Relaxed structures: URuGa5

In URuGa5, every Ru atom was replaced by Fe or Co. Each began in the structure of URuGa5, and the atoms and the lattice relaxed within its symmetry.

UFeGa5 (I4/mmm), spin-polarized, relaxed in PBEsol:
{"group": "I4/mmm", "cell": {"a": 5.942, "c": 13.205}, "sites": [["Fe", "4e", 0, 0, 0.251], ["Ga", "4c", 0, 0.5, 0], ["Ga", "16m", 0.2493, 0.2493, 0.1542], ["U", "2a", 0, 0, 0], ["U", "2b", 0, 0, 0.5]]}

UCoGa5 (P4/mmm), spin-polarized, relaxed in PBEsol:
{"group": "P4/mmm", "cell": {"a": 4.185, "c": 6.618}, "sites": [["Co", "1b", 0, 0, 0.5], ["Ga", "1c", 0.5, 0.5, 0], ["Ga", "4i", 0, 0.5, 0.3072], ["U", "1a", 0, 0, 0]]}
